Orthorhombic Cu3AsP2Cl2 from first principles

Cu3AsP2Cl2 was modelled from Cu3SbP2Cl2 (Fmm2; itself made from Cu3SbS4 by substitution) by replacing Sb by As.

VASP relaxed the cell in PBE, with PBE PAW potentials (P, Cl, Cu, As), a 500 eV cutoff, Gaussian smearing of 0.1 eV. A copy was also relaxed with the machine-learned potential PET-OMAD-S.

Computing times, on virtual CPUs of a shared server
Method | k-points | One run
PBE (VASP) | 8×8×8 | 2.8 min on 4 CPUs
PET-OMAD-S | n/a | under 1 s on 1 CPU
One run is the wall time to compute the 8-atom cell from scratch, at fixed geometry with those k-points, plus any analysis of its bands, orbitals and charges, which differs between methods.

A machine-learned potential finds that this structure, once disturbed, distorts and gains at least 46 meV per atom. The density of states is a broadened average over interpolated bands, and can be 20% or more from the value at the Fermi level itself. The formation energy's elemental references include orthorhombic P.

data_Cu3AsP2Cl2
_symmetry_space_group_name_H-M 'Fmm2'
_symmetry_Int_Tables_number 42
_cell_length_a 6.669
_cell_length_b 8.052
_cell_length_c 12.311
_cell_angle_alpha 90
_cell_angle_beta 90
_cell_angle_gamma 90
loop_
_atom_site_label
_atom_site_fract_x
_atom_site_fract_y
_atom_site_fract_z
P1 0.2689 0 0.1409
Cl1 0 0.2088 0.3665
Cu1 0.25 0.25 0.228
Cu2 0 0 0.504
As1 0 0 0.0253

Method | Formation energy (eV/atom) | Volume per atom (Å³) | Density of states at E_F (states/eV per atom)
PBE | −0.096 | 20.66 | 0.44
PET-OMAD-S | −0.079 | 18.96 | n/a

It has no band gap in PBE, and the states at the Fermi level are mainly Cu d and P p.

At 0 K, PET-OMAD-S finds it unstable, with imaginary vibration at the zone centre (down to 48i cm⁻¹).